Computed properties of Tl2Ga2STe3 (P3m1)

This crystal was built from In2Ga2STe3 (P3m1; itself made from GaTe by substitution) by replacing In by Tl.

How was it computed?
rVV10: plane-wave DFT, gave the structure
HSE06+D3(BJ): hybrid DFT, relaxed for itself
r2SCAN+D3(BJ): meta-GGA DFT, relaxed for itself

Computing times, on virtual CPUs of a shared AMD EPYC server
Method | k-points | One run
rVV10 | 11×11×2 | 66 s on 1 CPU
r2SCAN+D3(BJ) | 11×11×2 | 46 s on 1 CPU
HSE06+D3(BJ) | 10×10×2 | 59 s on 8 CPUs
One run is the wall time to compute the 8-atom cell from scratch, at fixed geometry with those k-points, plus any analysis of its bands, orbitals and charges, which differs between methods.

Spin-orbit coupling is left out of the properties listed below, though the crystal holds Te and Tl. The formation energy's elemental references include the S8 molecule. HSE06+D3(BJ): In tests on layered crystals, this functional made a layer's own lattice about 1% too small, and put the layers about 3% too close. The geometry comes from the rVV10 functional, which tends to make lattice constants too large, by up to about 3%.

What does the calculation predict?
Method | Band gap (eV) | Formation energy (eV/atom) | Volume per atom (Å³) | Bulk modulus (GPa)
rVV10 | 0.00 | −0.199 | 32.73 | 26
HSE06+D3(BJ) | 0.27 | −0.255 | 29.68 | n/a
r2SCAN+D3(BJ) | 0.11 | −0.287 | 31.44 | 24

It has no band gap in rVV10.

What is known of its stability?
At 0 K, rVV10 finds no imaginary vibration at the zone centre.

Where are the atoms?
data_Tl2Ga2STe3
_symmetry_space_group_name_H-M 'P3m1'
_symmetry_Int_Tables_number 156
_cell_length_a 4.234
_cell_length_b 4.234
_cell_length_c 16.86
_cell_angle_alpha 90
_cell_angle_beta 90
_cell_angle_gamma 120
loop_
_atom_site_label
_atom_site_fract_x
_atom_site_fract_y
_atom_site_fract_z
S1 0.3333 0.6667 0.5814
Ga1 0.3333 0.6667 0.1828
Ga2 0.3333 0.6667 0.3306
Tl1 0.6667 0.3333 0.6499
Tl2 0.6667 0.3333 0.824
Te1 0.3333 0.6667 0.9191
Te2 0.6667 0.3333 0.4037
Te3 0.6667 0.3333 0.1084